Relaxed structures: YNiSi

In YNiSi, every Si atom was replaced by Ga or Ge. Each began in the structure of YNiSi, and the atoms and the lattice relaxed within its symmetry.

YNiSi (P63/mmc), relaxed in r2SCAN (our DFT code):
{"group": "P6_3/mmc", "cell": {"a": 3.935, "c": 8.12}, "sites": [["Ni", "2c", "1/3", "2/3", 0.25], ["Si", "2d", "1/3", "2/3", 0.75], ["Y", "2a", 0, 0, 0]]}

YNiSi (P63/mmc), relaxed in MS-B86bl (VASP):
{"group": "P6_3/mmc", "cell": {"a": 3.949, "c": 8.107}, "sites": [["Ni", "2c", "1/3", "2/3", 0.25], ["Si", "2d", "1/3", "2/3", 0.75], ["Y", "2a", 0, 0, 0]]}

YNiSi (P63/mmc), relaxed in HSE06 (our DFT code):
{"group": "P6_3/mmc", "cell": {"a": 3.935, "c": 8.104}, "sites": [["Ni", "2c", "1/3", "2/3", 0.25], ["Si", "2d", "1/3", "2/3", 0.75], ["Y", "2a", 0, 0, 0]]}

YNiGa (P63/mmc), unstable to distortion according to a learned potential, relaxed in r2SCAN (our DFT code):
{"group": "P6_3/mmc", "cell": {"a": 4.232, "c": 7.139}, "sites": [["Ga", "2d", "1/3", "2/3", 0.75], ["Ni", "2c", "1/3", "2/3", 0.25], ["Y", "2a", 0, 0, 0]]}

YNiGa (P63/mmc), unstable to distortion according to a learned potential, relaxed in HSE06 (our DFT code):
{"group": "P6_3/mmc", "cell": {"a": 4.243, "c": 7.166}, "sites": [["Ga", "2d", "1/3", "2/3", 0.75], ["Ni", "2c", "1/3", "2/3", 0.25], ["Y", "2a", 0, 0, 0]]}

YNiGe (P63/mmc), unstable to distortion according to a learned potential, relaxed in r2SCAN (our DFT code) (doubtful: it relaxed to a cell whose proportions differ from the given one's by over 8%):
{"group": "P6_3/mmc", "cell": {"a": 4.05, "c": 7.885}, "sites": [["Ge", "2d", "1/3", "2/3", 0.75], ["Ni", "2c", "1/3", "2/3", 0.25], ["Y", "2a", 0, 0, 0]]}

YNiGe (P63/mmc), unstable to distortion according to a learned potential, relaxed in MS-B86bl (VASP):
{"group": "P6_3/mmc", "cell": {"a": 4.153, "c": 7.342}, "sites": [["Ge", "2d", "1/3", "2/3", 0.75], ["Ni", "2c", "1/3", "2/3", 0.25], ["Y", "2a", 0, 0, 0]]}

YNiGe (P63/mmc), unstable to distortion according to a learned potential, relaxed in HSE06 (our DFT code):
{"group": "P6_3/mmc", "cell": {"a": 4.199, "c": 7.094}, "sites": [["Ge", "2d", "1/3", "2/3", 0.75], ["Ni", "2c", "1/3", "2/3", 0.25], ["Y", "2a", 0, 0, 0]]}

YNiGe (P63/mmc), held on the lattice of YNiSi, spin-polarized, relaxed in PBEsol (our DFT code):
{"group": "P6_3/mmc", "cell": {"a": 3.929, "c": 7.917}, "sites": [["Ge", "2d", "1/3", "2/3", 0.75], ["Ni", "2c", "1/3", "2/3", 0.25], ["Y", "2a", 0, 0, 0]]}

YNiGe (P63/mmc), held on the lattice of YNiSi, spin-polarized, relaxed in r2SCAN (our DFT code):
{"group": "P6_3/mmc", "cell": {"a": 3.935, "c": 8.12}, "sites": [["Ge", "2d", "1/3", "2/3", 0.75], ["Ni", "2c", "1/3", "2/3", 0.25], ["Y", "2a", 0, 0, 0]]}
